Relaxed structures from a DFT study of interstitial Ag in Y2O3 (Ia-3)

They can include metastable forms and reference structures, such as a clean host or a free molecule. Learned potentials proposed many of the starting structures, and made any amorphous part.

A periodic cell (AgO48Y32, charge +1), relaxed in DD-RSH-CAM:
81
Lattice="0 0 -10.6087 0 10.6087 0 10.6087 0 0" pbc="T T T"
Y 5.314 10.597 -10.598
O 3.825 1.377 -9.566
O 6.77 3.897 -9.577
O 1.512 6.69 -9.562
O 9.136 9.234 -9.566
O 9.562 1.511 -9.222
O 1.055 3.822 -9.225
O 6.347 6.774 -9.233
O 4.244 9.119 -9.217
O 6.695 1.059 -9.12
O 3.923 4.256 -9.129
O 9.234 6.347 -9.137
O 1.406 9.576 -9.142
Y 5.278 2.636 -8.314
Y 0.137 7.968 -8.325
Y 2.996 0.02 -7.957
Y 7.586 5.166 -7.969
Y 2.308 5.281 -7.955
Ag 7.961 7.95 -7.951
Y 8.325 0.133 -7.943
Y 0.025 2.666 -7.599
Y 5.169 7.943 -7.588
O 1.38 1.046 -6.783
O 9.217 4.243 -6.793
O 3.898 6.335 -6.77
O 6.678 9.564 -6.777
O 4.248 1.48 -6.687
O 6.35 3.791 -6.691
O 1.06 6.792 -6.695
O 9.565 9.136 -6.678
O 3.792 9.221 -6.35
O 9.142 1.405 -6.336
O 1.477 3.925 -6.346
O 6.775 6.677 -6.345
Y 0.01 0.004 -5.291
Y 5.291 0.009 -5.299
Y 2.65 2.304 -5.297
Y 7.957 2.995 -5.282
Y 5.299 5.291 -5.294
Y 10.597 5.314 -5.315
Y 2.637 7.598 -5.278
Y 7.942 8.325 -5.167
O 6.783 1.38 -4.257
O 3.821 3.917 -4.255
O 9.12 6.695 -4.243
O 1.481 9.225 -4.248
O 1.048 1.482 -3.918
O 9.566 3.825 -3.925
O 4.257 6.782 -3.923
O 6.336 9.142 -3.898
O 3.918 1.048 -3.821
O 6.687 4.248 -3.822
O 1.378 6.346 -3.826
O 9.222 9.561 -3.792
Y 5.297 2.649 -2.999
Y 0.022 7.954 -2.996
Y 2.305 0.007 -2.65
Y 2.998 5.295 -2.654
Y 8.313 5.278 -2.666
Y 7.599 0.025 -2.637
Y 0.006 2.653 -2.305
Y 5.282 7.957 -2.307
O 9.225 1.055 -1.481
O 1.385 4.255 -1.482
O 6.69 6.35 -1.51
O 3.925 9.566 -1.478
O 6.346 1.477 -1.378
O 4.255 3.821 -1.385
O 9.576 6.77 -1.405
O 1.046 9.129 -1.38
O 3.823 6.686 -1.055
O 6.792 9.217 -1.06
O 1.482 1.385 -1.049
O 9.129 3.923 -1.046
Y 7.97 7.587 -0.134
Y 0.005 0.012 -0.009
Y 7.955 2.306 -0.021
Y 2.653 2.998 -0.006
Y 0.012 5.293 -0.005
Y 5.293 5.298 -0.012
Y 2.667 8.313 -0.025

A periodic cell (AgO48Y32, net moment 1 μB), relaxed in DD-RSH-CAM:
81
Lattice="0 0 -10.6087 0 10.6087 0 10.6087 0 0" pbc="T T T"
Y 5.33 10.582 -10.582
O 9.218 9.234 -9.668
O 3.829 1.367 -9.561
O 6.774 3.881 -9.577
O 1.508 6.688 -9.576
O 9.575 1.507 -9.224
O 1.06 3.812 -9.235
O 9.235 6.242 -9.222
O 6.245 6.693 -9.234
O 4.252 9.121 -9.205
O 6.708 1.051 -9.122
O 3.915 4.231 -9.124
O 1.422 9.577 -9.139
Y 5.292 2.627 -8.312
Y 0.105 7.966 -8.336
Y 7.576 5.198 -7.967
Y 2.302 5.29 -7.967
Ag 7.962 7.949 -7.95
Y 3.001 0.011 -7.945
Y 8.337 0.102 -7.943
Y 0.011 2.675 -7.6
Y 5.199 7.944 -7.575
O 1.389 1.072 -6.788
O 9.204 4.25 -6.791
O 3.881 6.334 -6.773
O 4.244 1.49 -6.678
O 6.336 3.795 -6.688
O 1.053 6.791 -6.707
O 9.67 9.222 -6.678
O 6.676 9.666 -6.695
O 1.474 3.935 -6.351
O 9.138 1.422 -6.335
O 3.795 9.223 -6.336
O 6.69 6.677 -6.242
Y 0.015 0.026 -5.293
Y 5.293 0.014 -5.278
Y 2.647 2.314 -5.293
Y 7.946 3 -5.29
Y 5.277 5.292 -5.287
Y 10.581 5.331 -5.332
Y 2.628 7.6 -5.29
Y 7.944 8.335 -5.199
O 6.787 1.387 -4.232
O 3.804 3.915 -4.242
O 9.121 6.707 -4.25
O 1.49 9.234 -4.244
O 1.061 1.498 -3.915
O 9.562 3.83 -3.936
O 4.232 6.787 -3.915
O 6.335 9.138 -3.881
O 3.916 1.06 -3.805
O 6.678 4.243 -3.813
O 1.367 6.349 -3.83
O 9.224 9.574 -3.795
Y 5.294 2.646 -2.988
Y 0.014 7.966 -3.001
Y 2.989 5.293 -2.656
Y 8.311 5.29 -2.675
Y 2.315 0.01 -2.647
Y 7.6 0.012 -2.628
Y 0.009 2.656 -2.316
Y 5.29 7.945 -2.302
O 9.234 1.059 -1.49
O 1.388 4.241 -1.499
O 6.688 6.336 -1.508
O 3.936 9.561 -1.473
O 6.351 1.473 -1.368
O 4.243 3.805 -1.388
O 9.577 6.773 -1.422
O 1.071 9.123 -1.388
O 1.498 1.387 -1.061
O 9.125 3.914 -1.071
O 3.813 6.678 -1.059
O 6.79 9.204 -1.052
Y 7.968 7.575 -0.103
Y 0.026 0.009 -0.015
Y 7.966 2.302 -0.013
Y 2.657 2.988 -0.01
Y 0.011 5.287 -0.027
Y 5.288 5.277 -0.01
Y 2.676 8.311 -0.012

A periodic cell (AgO48Y32, charge -1), relaxed in DD-RSH-CAM:
81
Lattice="0 0 -10.6087 0 10.6087 0 10.6087 0 0" pbc="T T T"
Y 7.968 2.328 -10.599
Y 0.001 5.282 -10.605
Y 0.226 0.344 -10.506
Y 7.533 7.641 -10.377
Y 5.482 10.459 -10.421
O 6.804 3.922 -9.569
O 3.837 1.357 -9.512
O 1.494 6.662 -9.542
O 9.556 1.463 -9.185
O 1.053 3.757 -9.234
O 4.124 9.093 -9.189
O 6.707 1.226 -9.059
O 3.91 4.222 -9.134
O 9.166 6.388 -9.095
O 6.135 6.541 -9.105
O 6.849 9.157 -9.079
O 1.362 9.609 -9.096
Y 5.298 2.665 -8.273
Y 0.062 7.904 -8.259
Y 2.35 5.289 -7.955
Y 8.142 10.559 -7.971
Y 7.585 5.277 -7.929
Y 3.027 10.605 -7.921
Y 5.456 8.098 -7.663
Y 10.604 2.648 -7.57
O 1.4 1.067 -6.795
O 9.24 4.249 -6.778
O 3.936 6.309 -6.776
O 9.554 9.126 -6.787
O 6.37 3.817 -6.654
O 1.082 6.774 -6.7
O 4.274 1.492 -6.645
O 6.744 9.692 -6.537
O 1.505 3.917 -6.356
O 9.137 1.399 -6.316
O 6.827 6.723 -6.337
O 3.899 9.237 -6.335
Y 2.744 7.589 -5.359
Y 0.012 0.018 -5.35
Y 2.686 2.317 -5.294
Y 7.97 2.99 -5.275
Y 0.019 5.293 -5.324
Y 5.334 5.324 -5.305
Y 7.971 8.336 -5.278
Y 5.333 0.012 -5.213
O 1.547 9.232 -4.354
O 3.86 3.921 -4.252
O 9.177 6.695 -4.306
O 6.84 1.389 -4.178
O 1.07 1.485 -3.951
O 9.588 3.842 -3.925
O 1.457 6.322 -3.904
O 4.286 6.784 -3.931
O 6.386 9.118 -3.877
O 9.288 9.565 -3.861
O 3.953 1.088 -3.786
O 6.718 4.265 -3.794
Y 0.107 7.936 -3.154
Y 5.362 2.633 -2.961
Y 3.02 5.296 -2.667
Y 2.375 10.599 -2.68
Y 8.351 5.336 -2.637
Y 7.697 10.576 -2.578
Y 0.044 2.694 -2.35
Y 5.301 7.965 -2.318
O 9.834 6.622 -1.571
O 9.34 1.141 -1.464
O 1.419 4.26 -1.474
O 1.21 9.118 -1.502
O 3.971 9.547 -1.453
O 4.268 3.786 -1.394
O 6.687 6.336 -1.431
O 6.43 1.445 -1.33
O 6.754 9.178 -1.158
O 1.614 1.44 -1.137
O 3.817 6.661 -1.059
O 9.137 3.937 -1.046
Ag 9.917 8.534 -0.414
Y 2.714 2.996 -0.001
Y 5.284 5.228 -0.008
Y 2.68 8.298 -0.013

A periodic cell (AgO48Y32, charge -2, net moment 1 μB), relaxed in DD-RSH-CAM:
81
Lattice="0 0 -10.6087 0 10.6087 0 10.6087 0 0" pbc="T T T"
Y 7.98 2.332 -10.606
Y 10.595 5.326 -10.605
Y 2.648 2.954 -10.521
Y 0.316 0.434 -10.414
Y 7.544 7.609 -10.396
Y 5.5 10.453 -10.424
O 3.972 1.358 -9.564
O 6.801 3.921 -9.573
O 1.499 6.688 -9.55
O 9.504 1.488 -9.182
O 1.007 3.911 -9.209
O 4.125 9.112 -9.199
O 6.734 1.212 -9.068
O 3.899 4.21 -9.109
O 9.152 6.402 -9.096
O 6.129 6.535 -9.112
O 6.848 9.134 -9.094
O 1.371 9.54 -9.08
Y 5.323 2.653 -8.287
Y 0.072 7.909 -8.259
Y 2.986 0.072 -7.996
Y 2.334 5.305 -7.957
Y 8.158 10.541 -7.999
Y 7.596 5.27 -7.931
Y 5.439 8.106 -7.677
Y 0.069 2.597 -7.621
O 9.252 4.242 -6.788
O 3.939 6.318 -6.77
O 9.555 9.109 -6.773
O 1.415 1.025 -6.695
O 4.272 1.508 -6.662
O 6.381 3.819 -6.654
O 1.081 6.768 -6.689
O 6.744 9.685 -6.551
O 1.526 3.904 -6.355
O 9.154 1.385 -6.321
O 6.825 6.719 -6.341
O 3.886 9.247 -6.341
Y 2.741 7.599 -5.359
Y 0.006 0.01 -5.33
Y 2.684 2.299 -5.285
Y 7.99 2.979 -5.298
Y 0.02 5.273 -5.336
Y 5.331 5.318 -5.307
Y 7.969 8.331 -5.284
Y 5.323 0.009 -5.24
O 9.174 6.68 -4.312
O 1.538 9.216 -4.338
O 6.842 1.386 -4.192
O 3.864 3.914 -4.243
O 1.06 1.481 -3.939
O 9.586 3.836 -3.929
O 1.45 6.305 -3.888
O 4.28 6.775 -3.93
O 6.374 9.113 -3.891
O 3.956 1.075 -3.79
O 6.717 4.259 -3.8
O 9.276 9.545 -3.841
Y 0.097 7.92 -3.139
Y 5.357 2.625 -2.956
Y 2.37 10.587 -2.679
Y 3.018 5.271 -2.646
Y 8.34 5.334 -2.64
Y 7.699 10.584 -2.583
Y 0.046 2.692 -2.343
Y 5.299 7.958 -2.319
O 9.343 1.163 -1.466
O 1.401 4.273 -1.456
O 9.739 6.694 -1.54
O 1.22 9.087 -1.502
O 3.979 9.537 -1.466
O 4.257 3.761 -1.382
O 6.662 6.312 -1.441
O 6.441 1.437 -1.341
O 1.632 1.448 -1.194
O 6.776 9.161 -1.179
O 9.134 3.961 -1.051
O 3.811 6.65 -1.056
Ag 9.896 8.666 -0.393
Y 5.262 5.21 -0.006
Y 2.683 8.295 -0.009

A periodic cell (AgO48Y32, charge -3), relaxed in DD-RSH-CAM:
81
Lattice="0 0 -10.6087 0 10.6087 0 10.6087 0 0" pbc="T T T"
Y 0.006 5.282 -10.588
Y 5.193 -0.001 -10.544
O 3.781 1.393 -9.564
O 6.783 3.916 -9.571
O 1.525 6.676 -9.583
O 9.134 9.199 -9.444
O 1.369 9.612 -9.384
O 9.525 1.467 -9.322
O 1.08 3.798 -9.255
O 3.931 4.235 -9.155
O 9.23 6.306 -9.183
O 6.334 6.748 -9.224
O 4.226 9.082 -9.201
O 6.654 1.045 -9.116
Y 5.282 2.627 -8.304
Y 0.164 8.039 -8.284
Y 2.305 5.279 -7.978
Y 7.629 5.321 -8.005
Y 8.294 10.601 -7.991
Y 2.945 10.428 -7.92
Y 10.593 2.654 -7.683
Y 5.326 7.93 -7.618
O 1.489 1.215 -6.961
O 9.219 4.243 -6.806
O 3.929 6.315 -6.824
O 6.709 9.553 -6.795
O 4.306 1.439 -6.686
O 6.36 3.798 -6.7
O 0.978 6.61 -6.746
O 9.483 9.04 -6.713
O 9.171 1.381 -6.515
O 1.492 3.918 -6.363
O 6.803 6.682 -6.362
O 4.003 9.177 -6.28
Y 0.391 10.347 -5.831
Y 2.554 7.66 -5.47
Y 2.691 2.33 -5.353
Y 7.941 8.304 -5.35
Y 5.353 0 -5.295
Y 7.993 2.921 -5.324
Y 0.004 5.294 -5.316
Y 5.322 5.305 -5.311
O 3.853 3.916 -4.285
O 9.101 6.742 -4.253
O 1.525 9.213 -4.256
O 6.766 1.402 -4.248
O 1.172 1.568 -3.972
O 9.554 3.815 -3.94
O 1.384 6.318 -3.864
O 4.293 6.753 -3.934
O 6.412 9.092 -3.853
O 3.964 1.044 -3.836
O 6.705 4.239 -3.847
Ag 9.698 0.215 -3.64
Y 5.328 2.634 -3.023
Y 10.55 7.986 -2.884
Y 2.315 0.005 -2.708
Y 3.002 5.313 -2.707
Y 8.326 5.282 -2.669
Y 7.454 10.442 -2.361
Y 0.038 2.708 -2.313
Y 5.262 7.91 -2.295
O 9.139 1.23 -1.557
O 9.075 9.121 -1.566
O 1.417 4.252 -1.496
O 6.718 6.335 -1.519
O 1.202 9.063 -1.474
O 3.914 9.58 -1.511
O 4.27 3.808 -1.407
O 9.681 6.566 -1.438
O 6.279 1.447 -1.329
O 1.438 1.366 -1.123
O 3.83 6.656 -1.077
O 9.125 3.917 -1.038
O 6.516 9.131 -0.852
Y 10.43 10.42 -0.239
Y 8.112 7.701 -0.15
Y 7.95 2.322 -0.006
Y 2.65 2.959 -0.027
Y 5.329 5.311 -0.004
Y 2.653 8.303 -0.041

A periodic cell (AgO48Y32, net moment 1 μB), relaxed in DD-RSH-CAM:
81
Lattice="0 0 -10.6087 0 10.6087 0 10.6087 0 0" pbc="T T T"
Y 5.295 5.3 -10.607
Y 5.328 10.584 -10.583
O 3.833 1.373 -9.562
O 6.776 3.901 -9.581
O 1.507 6.686 -9.567
O 9.135 9.22 -9.601
O 9.212 6.223 -9.298
O 9.571 1.508 -9.226
O 1.066 3.81 -9.237
O 6.31 6.775 -9.22
O 4.244 9.121 -9.206
O 6.705 1.059 -9.121
O 3.925 4.248 -9.123
O 1.403 9.581 -9.136
Y 5.298 2.64 -8.314
Y 0.096 7.951 -8.308
Y 2.997 0.018 -7.951
Y 7.604 5.208 -7.952
Y 2.302 5.288 -7.963
Y 8.354 0.121 -7.927
Ag 8.002 7.911 -7.909
Y 0.023 2.674 -7.601
Y 5.182 7.928 -7.557
O 1.396 1.077 -6.782
O 9.207 4.225 -6.802
O 3.868 6.33 -6.772
O 6.691 9.602 -6.775
O 4.255 1.489 -6.684
O 6.344 3.797 -6.686
O 1.078 6.802 -6.703
O 9.689 9.299 -6.701
O 1.47 3.94 -6.354
O 9.139 1.435 -6.33
O 3.794 9.226 -6.34
O 6.612 6.703 -6.218
Y 10.555 5.356 -5.356
Y 0.016 0.034 -5.283
Y 5.304 0.007 -5.299
Y 2.649 2.315 -5.295
Y 7.948 3.001 -5.288
Y 5.268 5.283 -5.286
Y 2.628 7.602 -5.279
Y 7.958 8.307 -5.206
O 6.788 1.378 -4.249
O 3.795 3.905 -4.226
O 9.109 6.703 -4.224
O 1.492 9.237 -4.236
O 1.075 1.506 -3.904
O 9.556 3.832 -3.939
O 4.225 6.783 -3.906
O 6.33 9.136 -3.9
O 3.924 1.046 -3.815
O 6.674 4.237 -3.81
O 1.362 6.355 -3.832
O 9.225 9.567 -3.796
Y 5.295 2.642 -2.989
Y 0.015 7.964 -3.001
Y 2.988 5.295 -2.653
Y 8.309 5.28 -2.673
Y 2.313 0.009 -2.643
Y 7.596 0.005 -2.64
Y 0.007 2.653 -2.315
Y 5.284 7.951 -2.305
O 9.226 1.047 -1.489
O 1.398 4.227 -1.507
O 6.685 6.341 -1.507
O 3.929 9.564 -1.47
O 6.348 1.47 -1.373
O 4.257 3.816 -1.378
O 9.58 6.772 -1.434
O 1.054 9.123 -1.378
O 9.129 3.907 -1.077
O 6.79 9.207 -1.059
O 1.487 1.378 -1.045
O 3.813 6.685 -1.047
Y 7.984 7.559 -0.12
Y 7.96 2.305 -0.017
Y 2.66 2.989 -0.008
Y 0.02 5.286 -0.035
Y 2.663 8.315 -0.005
Y 0.003 10.607 -0.007

A periodic cell (AgO48Y32, charge +2, atomic moments summing to 0.9 μB), relaxed in r2SCAN:
81
Lattice="0 0 -10.6087 0 10.6087 0 10.6087 0 0" pbc="T T T"
O 3.815 1.384 -9.574
O 6.783 3.927 -9.578
O 1.511 6.688 -9.568
O 9.145 9.286 -9.597
O 9.566 1.545 -9.243
O 1.046 3.815 -9.225
O 6.445 6.874 -9.198
O 4.252 9.099 -9.229
O 1.417 9.611 -9.153
O 6.682 1.065 -9.114
O 3.936 4.291 -9.118
O 9.213 6.455 -9.04
Y 5.273 2.649 -8.313
Y 0.181 8 -8.328
Y 3.002 0.026 -7.964
Y 8.325 0.165 -7.991
Ag 7.955 7.957 -7.956
Y 7.586 5.14 -7.921
Y 2.301 5.279 -7.948
Y 0.029 2.657 -7.6
Y 5.121 7.914 -7.585
O 6.698 9.459 -6.872
O 1.366 1.015 -6.795
O 9.229 4.241 -6.799
O 3.885 6.303 -6.759
O 4.256 1.491 -6.687
O 6.344 3.761 -6.669
O 1.05 6.815 -6.683
O 9.466 9.041 -6.715
O 9.127 1.378 -6.335
O 1.487 3.922 -6.339
O 6.766 6.629 -6.316
O 3.791 9.226 -6.343
Y 0.001 0.005 -5.28
Y 5.279 0.016 -5.3
Y 2.643 2.298 -5.302
Y 7.96 2.981 -5.269
Y 5.281 5.264 -5.275
Y 10.607 5.305 -5.303
Y 2.638 7.597 -5.267
Y 7.912 8.263 -5.128
O 6.783 1.368 -4.276
O 1.478 9.226 -4.269
O 3.79 3.904 -4.237
O 9.113 6.67 -4.232
O 1.02 1.474 -3.94
O 9.572 3.812 -3.925
O 4.263 6.784 -3.917
O 6.31 9.139 -3.919
O 3.927 1.018 -3.836
O 6.678 4.239 -3.793
O 1.376 6.338 -3.81
O 9.219 9.551 -3.799
Y 5.288 2.642 -2.992
Y 0.024 7.951 -2.992
Y 2.306 0.003 -2.661
Y 7.606 0.035 -2.651
Y 8.305 5.271 -2.653
Y 2.996 5.303 -2.644
Y 0.014 2.664 -2.312
Y 5.278 7.963 -2.312
O 9.233 1.067 -1.511
O 1.375 4.287 -1.467
O 6.692 6.364 -1.504
O 3.926 9.577 -1.494
O 6.339 1.494 -1.379
O 4.282 3.832 -1.364
O 9.601 6.776 -1.384
O 1.04 9.131 -1.387
O 1.511 1.401 -1.066
O 6.798 9.245 -1.072
O 9.128 3.938 -1.028
O 3.824 6.689 -1.035
Y 7.998 7.652 -0.175
Y 0.021 0.041 -0.028
Y 5.304 0 0
Y 7.95 2.325 -0.035
Y 2.659 3.007 -0.002
Y 0.022 5.29 -0.004
Y 5.302 5.301 -0.024
Y 2.665 8.317 -0.037

A periodic cell (AgO48Y32, atomic moments summing to 0.8 μB), relaxed in r2SCAN:
81
Lattice="0 0 -10.6087 0 10.6087 0 10.6087 0 0" pbc="T T T"
Y 5.272 0.02 -10.594
Y 7.946 2.308 -10.593
Y 2.649 2.983 -10.601
Y 0.017 5.27 -10.59
Y 5.287 5.29 -10.577
Y 2.628 8.308 -10.599
Y 7.952 7.576 -10.511
O 1.502 6.673 -9.556
O 9.114 9.21 -9.563
O 3.794 1.387 -9.548
O 6.8 3.924 -9.544
O 9.569 1.485 -9.246
O 1.062 3.792 -9.223
O 6.332 6.785 -9.193
O 4.239 9.115 -9.227
O 6.673 1.055 -9.108
O 3.92 4.246 -9.098
O 9.234 6.33 -9.088
O 1.364 9.569 -9.125
Y 5.297 2.658 -8.288
Y 0.016 7.946 -8.301
Y 2.985 0.009 -7.962
Y 8.308 0.013 -7.982
Y 2.322 5.295 -7.952
Y 7.607 5.293 -7.932
Y 0.009 2.648 -7.625
Y 5.291 7.969 -7.612
O 1.387 1.06 -6.817
O 9.242 4.251 -6.806
O 3.943 6.346 -6.79
O 6.681 9.584 -6.826
O 4.245 1.513 -6.69
O 6.347 3.821 -6.668
O 1.067 6.799 -6.686
O 9.583 9.13 -6.722
O 9.115 1.382 -6.37
O 1.512 3.919 -6.365
O 3.805 9.241 -6.358
O 6.8 6.704 -6.35
Y 7.964 8.339 -5.402
Y 0.02 0.016 -5.338
Y 5.29 0.034 -5.324
Y 2.657 2.322 -5.314
Y 7.97 2.998 -5.32
Y 0.033 5.285 -5.32
Y 5.33 5.33 -5.281
Y 2.679 7.606 -5.316
O 9.206 6.67 -4.381
O 6.785 1.418 -4.279
O 3.821 3.943 -4.265
O 1.521 9.231 -4.28
O 1.054 1.502 -3.937
O 9.583 3.784 -3.927
O 4.263 6.801 -3.905
O 6.231 9.207 -3.941
O 9.245 9.685 -3.905
O 3.924 1.067 -3.81
O 6.706 4.262 -3.81
O 1.418 6.33 -3.826
Y 5.294 2.679 -3.004
Y 0.099 7.948 -3.034
Y 2.308 0.016 -2.665
Y 7.576 0.097 -2.661
Y 8.339 5.21 -2.645
Y 2.999 5.29 -2.641
Ag 7.964 7.963 -2.647
Y 0.012 2.627 -2.302
Y 5.21 7.966 -2.271
O 9.209 1.044 -1.496
O 1.384 4.238 -1.496
O 3.888 9.584 -1.48
O 6.332 1.522 -1.378
O 4.252 3.804 -1.369
O 6.67 6.232 -1.404
O 9.687 6.704 -1.365
O 1.045 9.113 -1.401
O 1.485 1.362 -1.041
O 9.13 3.888 -1.027
O 3.787 6.683 -1.026
O 6.706 9.244 -0.922
Y 10.584 10.583 -0.025
